Crystal record: GaAl4BP6 (P3m1)

This crystal was modelled from InAl4BAs6 (P3m1; itself made from AlAs by substitution) by replacing In by Ga, then replacing As by P.

How was it computed?
Structure relaxed by r2SCAN in the program VASP. Relaxed separately: the hybrid HSE06 (VASP) and PBEsol (VASP).

Computing times, on virtual CPUs of a shared Intel Xeon server
Method | k-points | One run
r2SCAN (VASP) | 8×8×2 | 3.6 min on 1 CPU
PBEsol (VASP) | 8×8×2 | 1.8 min on 1 CPU
MGGAC (VASP) | 8×8×2 | 3.4 min on 1 CPU
LAK (VASP) | 8×8×2 | 5.2 min on 8 CPUs
HSE06 (VASP) | 4×4×1 | 68 s on 8 CPUs
HSEsol (VASP) | 4×4×1 | 1.8 min on 4 CPUs
One run is the wall time to compute the 12-atom cell from scratch, at fixed geometry with those k-points, plus any analysis of its bands, orbitals and charges, which differs between methods. Semilocal runs correct the energies, forces and stresses of HSE06 (VASP) and HSEsol (VASP) for a coarse k-mesh, and a single run's time leaves them out.

The formation energy's elemental references include orthorhombic P. The HSE06 k-mesh is coarse, which can put its gap about 0.1 eV off.

Where are the atoms?
The crystal is trigonal, P3m1 (No. 156), with a = 3.769 Å, c = 18.557 Å. Its sites are B 1c (2/3, 1/3, 0.8280); Al 1a (0, 0, 0.9887), 1b (1/3, 2/3, 0.1611), 1c (2/3, 1/3, 0.3336), 1a (0, 0, 0.5063); P 1b (1/3, 2/3, 0.0338), 1c (2/3, 1/3, 0.2064), 1a (0, 0, 0.3790), 1b (1/3, 2/3, 0.5513), 1c (2/3, 1/3, 0.7227), 1a (0, 0, 0.8610); Ga 1b (1/3, 2/3, 0.6780).

What is known of its stability?
At 0 K, PBEsol finds no imaginary vibration at the zone centre.

What does the calculation predict?
Property | Method and value
Band gap (eV) | r2SCAN gives 1.17, HSE06 gives 1.69, PBEsol gives 0.88
Formation energy (eV/atom) | r2SCAN gives −0.525, HSE06 gives −0.504, PBEsol gives −0.384
Volume per atom (Å³) | r2SCAN gives 19.02, HSE06 gives 18.97, PBEsol gives 18.93
Bulk modulus (GPa) | r2SCAN gives 95, PBEsol gives 92

In r2SCAN the gap is direct; the valence edge is mainly P p; the conduction edge is mainly B s and P s.